Relaxed structures: Ti2CuZnSi4

The amount of Ta in Ti2CuZnSi4 was varied, by putting it in place of one Ti atom in cells of 32 and 16 atoms. In each cell the atoms and the lattice relaxed.

Ta substituting for Ti in Ti2CuZnSi4 (P-4m2), 12.5% Ta, relaxed in PBEsol (VASP):
32
Lattice="0 7.1351 0 -7.1376 0 0 -3.5688 -3.5676 8.5656" pbc="T T T"
Si -7.152 1.795 1.711
Si -3.555 1.795 1.711
Si -7.152 5.34 1.711
Si -3.555 5.34 1.711
Ta -5.353 0 2.343
Ti -1.784 0 2.328
Ti -5.353 3.568 2.326
Ti -1.784 3.568 2.333
Si -7.151 0 4.311
Si -3.555 0 4.311
Si -8.922 1.787 4.287
Si -5.353 1.799 4.312
Si -7.141 3.568 4.286
Si -3.565 3.568 4.286
Si -8.922 5.348 4.287
Si -5.353 5.336 4.312
Ti -7.139 -1.786 6.252
Ti -3.567 -1.786 6.252
Ti -7.139 1.786 6.252
Ti -3.567 1.786 6.252
Si -8.922 0 6.832
Si -5.353 0 6.827
Si -8.922 3.568 6.815
Si -5.353 3.568 6.828
Zn -7.135 3.568 8.549
Zn -3.571 3.568 8.549
Cu -8.922 -1.784 8.556
Cu -5.353 -1.786 8.56
Zn -7.138 0 8.554
Zn -3.568 0 8.554
Cu -8.922 1.784 8.556
Cu -5.353 1.786 8.56

Ta substituting for Ti in Ti2CuZnSi4 (P-4m2), 25% Ta, relaxed in PBEsol (VASP):
16
Lattice="-3.5746 3.5722 0 3.5746 3.5722 0 0 -3.5722 -8.574" pbc="T T T"
Si 0 -1.786 -6.882
Si 0 1.786 -6.882
Ta -1.787 0 -6.213
Ti 1.787 0 -6.236
Si 0.011 0 -4.255
Si -1.787 1.799 -4.253
Si 1.787 1.774 -4.253
Si -0.011 3.572 -4.255
Ti 0 1.786 -2.31
Ti 0 5.358 -2.31
Si 1.787 3.572 -1.768
Si -1.787 3.572 -1.741
Cu -1.787 1.786 -0.015
Cu 1.787 1.786 -0.015
Zn 0.013 3.572 -0.029
Zn 3.562 3.572 -0.029
